Relaxed structures: PtMnTe4

In PtMnTe4, every Te atom was replaced by S or Se. Each began in the structure of PtMnTe4, and the atoms and the lattice relaxed within its symmetry.

PtMnTe4 (P2/m), spin-polarized, not the ground state, relaxed in LDA (VASP) (doubtful):
{"group": "P2/m", "cell": {"a": 5.352, "b": 3.854, "c": 6.819, "beta": 90.61}, "sites": [["Mn", "1a", 0, 0, 0], ["Pt", "1f", 0, 0.5, 0.5], ["Te", "2m", 0.2556, 0, 0.3213], ["Te", "2n", 0.2564, 0.5, 0.842]]}

PtMnS4 (P2/m), spin-polarized, not the ground state, relaxed in rVV10 (our DFT code):
{"group": "P2/m", "cell": {"a": 5.306, "b": 3.514, "c": 6.068, "beta": 90.13}, "sites": [["Mn", "1a", 0, 0, 0], ["Pt", "1f", 0, 0.5, 0.5], ["S", "2m", 0.2436, 0, 0.6738], ["S", "2n", 0.2425, 0.5, 0.1601]]}

PtMnSe4 (P2/m), spin-polarized, not the ground state, relaxed in rVV10 (our DFT code):
{"group": "P2/m", "cell": {"a": 5.432, "b": 3.718, "c": 6.427, "beta": 90.01}, "sites": [["Mn", "1a", 0, 0, 0], ["Pt", "1f", 0, 0.5, 0.5], ["Se", "2m", 0.2513, 0, 0.673], ["Se", "2n", 0.251, 0.5, 0.1607]]}

PtMnSe4 (P2/m), spin-polarized, not the ground state, relaxed in LDA (VASP) (doubtful: it relaxed to a cell whose proportions differ from the given one's by over 8%):
{"group": "P2/m", "cell": {"a": 5.013, "b": 3.587, "c": 6.298, "beta": 90.38}, "sites": [["Mn", "1a", 0, 0, 0], ["Pt", "1f", 0, 0.5, 0.5], ["Se", "2m", 0.2601, 0, 0.3211], ["Se", "2n", 0.2584, 0.5, 0.842]]}
